Relaxed structures: SnPbGe4

Shear strain was applied to SnPbGe4 between [010] and [100]. The strain is the decrease of the right angle between them, in hundredths of a radian. Indices refer to the conventional cell of the ordered crystal (Imm2). Only the atoms relaxed in the strained cells.

SnPbGe4 (Imm2), relaxed in PBEsol (our DFT code):
{"group": "Imm2", "cell": {"a": 4.15, "b": 12.888, "c": 6.144}, "sites": [["Ge", "4d", 0, 0.1812, 0.3614], ["Ge", "4d", 0, 0.3224, 0.6344], ["Pb", "2a", 0, 0, 0.5926], ["Sn", "2b", 0, 0.5, 0.4158]]}

SnPbGe4 (Imm2), relaxed in LDA (VASP):
{"group": "Imm2", "cell": {"a": 4.158, "b": 12.795, "c": 6.087}, "sites": [["Ge", "4d", 0, 0.1773, 0.6347], ["Ge", "4d", 0, 0.3191, 0.3611], ["Pb", "2b", 0, 0.5, 0.5952], ["Sn", "2a", 0, 0, 0.4134]]}

SnPbGe4 (started in Imm2), relaxed in HSE06 (our DFT code):
{"group": "Cm", "cell": {"a": 7.408, "b": 12.858, "c": 4.214, "beta": 124.66}, "sites": [["Ge", "4b", 0.1152, 0.177, 0.3649], ["Ge", "4b", 0.3885, 0.3199, 0.6382], ["Pb", "2a", 0.1529, 0.5, 0.4036], ["Sn", "2a", 0.3396, 0, 0.5901]]}

SnPbGe4 (started in Imm2), relaxed in vdW-DF-cx (SIESTA):
{"group": "Cm", "cell": {"a": 7.519, "b": 13.051, "c": 4.214, "beta": 124.08}, "sites": [["Ge", "4b", 0.1158, 0.3228, 0.366], ["Ge", "4b", 0.3882, 0.1808, 0.6385], ["Pb", "2a", 0.1562, 0, 0.4058], ["Sn", "2a", 0.3357, 0.5, 0.5853]]}

SnPbGe4 (Imm2), +2.25% shear strain between [010] and [100], relaxed in r2SCAN (our DFT code):
6
Lattice="0.0466 4.2085 0.0011 0 -0.0022 6.1069 6.4035 -2.0297 -3.054" pbc="T T T"
Pb 3.237 2.141 -0.587
Ge 0.912 2.109 0.851
Ge 5.561 2.172 0.851
Ge 0.932 0.004 2.228
Ge 5.494 0.067 2.228
Sn 3.213 0.035 3.59

SnPbGe4 (Imm2), +2.25% shear strain between [010] and [100], relaxed in PBEsol (our DFT code):
6
Lattice="0.0468 4.1503 0.0009 0 -0.0025 6.144 6.4209 -2.0015 -3.0724" pbc="T T T"
Pb 3.245 2.112 -0.568
Ge 0.91 2.079 0.852
Ge 5.581 2.143 0.852
Ge 0.932 0.003 2.246
Ge 5.512 0.068 2.246
Sn 3.222 0.035 3.589

SnPbGe4 (Imm2), +2.25% shear strain between [010] and [100], relaxed in LDA (VASP):
{"group": "C2", "cell": {"a": 13.36, "b": 6.087, "c": 4.159, "beta": 106.85}, "sites": [["Ge", "4c", 0.1773, 0.3847, 0.6788], ["Ge", "4c", 0.1809, 0.611, 0.1822], ["Pb", "2a", 0, 0.8452, 0], ["Sn", "2b", 0, 0.1633, 0.5]]}

SnPbGe4 (Imm2), +2.25% shear strain between [010] and [100], relaxed in HSE06 (our DFT code):
6
Lattice="0.0466 4.2134 0.0009 0 -0.0026 6.0943 6.406 -2.0319 -3.0476" pbc="T T T"
Pb 3.238 2.144 -0.592
Ge 0.923 2.111 0.845
Ge 5.553 2.175 0.845
Ge 0.938 0.004 2.226
Ge 5.491 0.068 2.226
Sn 3.215 0.035 3.593

SnPbGe4 (Imm2), +2.25% shear strain between [010] and [100], relaxed in vdW-DF-cx (SIESTA):
6
Lattice="0.0473 4.2131 0.0016 0 -0.0015 6.2275 6.5022 -2.0323 -3.1145" pbc="T T T"
Pb 3.287 2.143 -0.583
Ge 0.927 2.111 0.861
Ge 5.646 2.176 0.862
Ge 0.951 0.003 2.278
Ge 5.575 0.07 2.279
Sn 3.263 0.035 3.648

SnPbGe4 (Imm2), +4.5% shear strain between [010] and [100], relaxed in r2SCAN (our DFT code):
6
Lattice="0.0933 4.2085 0.0011 -0.0001 -0.0022 6.1069 6.3802 -1.9563 -3.054" pbc="T T T"
Pb 3.26 2.178 -0.587
Ge 0.935 2.114 0.851
Ge 5.585 2.241 0.851
Ge 0.932 0.009 2.228
Ge 5.495 0.137 2.229
Sn 3.213 0.072 3.59

SnPbGe4 (Imm2), +4.5% shear strain between [010] and [100], relaxed in PBEsol (our DFT code):
6
Lattice="0.0935 4.1503 0.0009 -0.0001 -0.0025 6.144 6.3975 -1.9291 -3.0724" pbc="T T T"
Pb 3.269 2.147 -0.567
Ge 0.933 2.083 0.852
Ge 5.605 2.212 0.853
Ge 0.932 0.007 2.246
Ge 5.512 0.137 2.246
Sn 3.222 0.07 3.588

SnPbGe4 (Imm2), +4.5% shear strain between [010] and [100], relaxed in LDA (VASP):
{"group": "C2", "cell": {"a": 13.273, "b": 6.087, "c": 4.16, "beta": 105.67}, "sites": [["Ge", "4c", 0.1773, 0.3847, 0.6804], ["Ge", "4c", 0.1809, 0.611, 0.1835], ["Pb", "2a", 0, 0.8451, 0], ["Sn", "2b", 0, 0.1635, 0.5]]}

SnPbGe4 (Imm2), +4.5% shear strain between [010] and [100], relaxed in HSE06 (our DFT code):
6
Lattice="0.0933 4.2134 0.0009 -0.0001 -0.0026 6.0943 6.3827 -1.9584 -3.0475" pbc="T T T"
Pb 3.261 2.181 -0.591
Ge 0.946 2.116 0.845
Ge 5.577 2.243 0.845
Ge 0.937 0.009 2.226
Ge 5.492 0.136 2.226
Sn 3.215 0.072 3.592

SnPbGe4 (Imm2), +4.5% shear strain between [010] and [100], relaxed in vdW-DF-cx (SIESTA):
6
Lattice="0.0947 4.2131 0.0016 -0.0001 -0.0015 6.2275 6.4785 -1.9588 -3.1145" pbc="T T T"
Pb 3.311 2.179 -0.583
Ge 0.951 2.114 0.861
Ge 5.67 2.247 0.862
Ge 0.951 0.006 2.278
Ge 5.575 0.14 2.278
Sn 3.263 0.072 3.647

SnPbGe4 (Imm2), +6.75% shear strain between [010] and [100], relaxed in r2SCAN (our DFT code):
6
Lattice="0.1399 4.2085 0.0011 -0.0001 -0.0022 6.1069 6.3569 -1.8829 -3.0539" pbc="T T T"
Pb 3.284 2.214 -0.586
Ge 0.958 2.119 0.851
Ge 5.609 2.31 0.852
Ge 0.931 0.014 2.228
Ge 5.495 0.206 2.228
Sn 3.213 0.108 3.589

SnPbGe4 (Imm2), +6.75% shear strain between [010] and [100], relaxed in PBEsol (our DFT code):
6
Lattice="0.1403 4.1503 0.0009 -0.0001 -0.0025 6.144 6.3742 -1.8567 -3.0724" pbc="T T T"
Pb 3.292 2.184 -0.566
Ge 0.955 2.086 0.853
Ge 5.629 2.281 0.853
Ge 0.931 0.01 2.246
Ge 5.513 0.206 2.246
Sn 3.222 0.107 3.586

SnPbGe4 (Imm2), +6.75% shear strain between [010] and [100], relaxed in LDA (VASP):
{"group": "C2", "cell": {"a": 13.187, "b": 6.087, "c": 4.162, "beta": 104.49}, "sites": [["Ge", "4c", 0.1773, 0.3848, 0.6821], ["Ge", "4c", 0.181, 0.6108, 0.185], ["Pb", "2a", 0, 0.845, 0], ["Sn", "2b", 0, 0.1638, 0.5]]}

SnPbGe4 (Imm2), +6.75% shear strain between [010] and [100], relaxed in HSE06 (our DFT code):
6
Lattice="0.1399 4.2134 0.0009 -0.0001 -0.0026 6.0943 6.3594 -1.8849 -3.0475" pbc="T T T"
Pb 3.285 2.217 -0.59
Ge 0.968 2.121 0.846
Ge 5.601 2.312 0.846
Ge 0.937 0.013 2.225
Ge 5.492 0.206 2.225
Sn 3.214 0.108 3.591

SnPbGe4 (Imm2), +6.75% shear strain between [010] and [100], relaxed in vdW-DF-cx (SIESTA):
6
Lattice="0.142 4.2131 0.0016 -0.0001 -0.0015 6.2275 6.4549 -1.8853 -3.1145" pbc="T T T"
Pb 3.334 2.216 -0.582
Ge 0.974 2.118 0.862
Ge 5.694 2.316 0.862
Ge 0.95 0.01 2.278
Ge 5.575 0.21 2.278
Sn 3.263 0.109 3.646
